Relaxed structures: Au2Ni3Sn2

Films of Au2Ni3Sn2 were cut with (0001) or (10-11) faces. Each has the bulk's composition, and bare surfaces. Indices refer to the conventional cell of the ordered crystal (R-3m). The in-plane lattice was held at the bulk's, and all atoms relaxed.

The (0001) surface of Au2Ni3Sn2 (R-3m), 13.5 Å film, relaxed in r2SCAN:
14
Lattice="4.3208 0 0 -2.1604 3.7419 0 0 0 25.0724" pbc="T T F"
Au 0 2.495 6.64
Sn 2.16 1.247 7.715
Ni 0 0 7.862
Ni 0 2.495 9.264
Ni 2.16 1.247 10.341
Sn 0 0 10.428
Au 0 2.495 11.907
Au 2.16 1.247 13.165
Sn 0 0 14.645
Ni 0 2.495 14.731
Ni 2.16 1.247 15.809
Ni 0 0 17.21
Sn 0 2.495 17.357
Au 2.16 1.247 18.433

The (0001) surface of Au2Ni3Sn2 (R-3m), 13.5 Å film, relaxed in PBEsol:
14
Lattice="4.3057 0 0 -2.1529 3.7289 0 0 0 25.0724" pbc="T T F"
Au 0 2.486 6.69
Sn 2.153 1.243 7.775
Ni 0 0 7.882
Ni 0 2.486 9.296
Ni 2.153 1.243 10.394
Sn 0 0 10.455
Au 0 2.486 11.918
Au 2.153 1.243 13.154
Sn 0 0 14.617
Ni 0 2.486 14.678
Ni 2.153 1.243 15.776
Ni 0 0 17.19
Sn 0 2.486 17.297
Au 2.153 1.243 18.382

The (10-11) surface of Au2Ni3Sn2 (R-3m), 11.0 Å film, relaxed in r2SCAN:
21
Lattice="4.3208 0 0 -2.1604 6.9111 0 0 0 23.2218" pbc="T T F"
Sn 0 1.459 6.43
Ni 2.16 5.936 7.13
Au 2.16 3.207 7.389
Ni 2.16 0.596 8.019
Au 0 4.883 8.037
Ni 0 2.33 8.837
Sn 2.16 6.622 9.438
Sn 2.16 2.247 10.138
Ni 0 6.596 10.71
Au 0 4.014 11.04
Ni 0 1.369 11.611
Au 2.16 5.634 12.182
Ni 2.16 3.052 12.512
Sn 2.16 0.49 13.084
Sn 0 3.027 13.784
Ni 0 0.407 14.385
Ni 2.16 2.142 15.203
Au 2.16 4.765 15.185
Au 0 6.442 15.833
Ni 0 3.713 16.092
Sn 0 1.279 16.792

The (10-11) surface of Au2Ni3Sn2 (R-3m), 11.0 Å film, relaxed in PBEsol:
21
Lattice="4.3057 0 0 -2.1529 6.8414 0 0 0 23.2218" pbc="T T F"
Sn 0 1.467 6.455
Ni 2.153 5.87 7.129
Au 2.153 3.195 7.418
Ni 2.153 0.6 8.036
Au 0 4.838 8.132
Ni 0 2.277 8.865
Sn 2.153 6.502 9.45
Sn 2.153 2.248 10.147
Ni 0 6.54 10.703
Au 0 3.977 11.031
Ni 0 1.355 11.611
Au 2.153 5.574 12.19
Ni 2.153 3.011 12.519
Sn 2.153 0.462 13.075
Sn 0 3.049 13.772
Ni 0 0.433 14.357
Au 2.153 4.713 15.089
Ni 2.153 2.11 15.186
Au 0 6.356 15.804
Ni 0 3.681 16.092
Sn 0 1.243 16.767
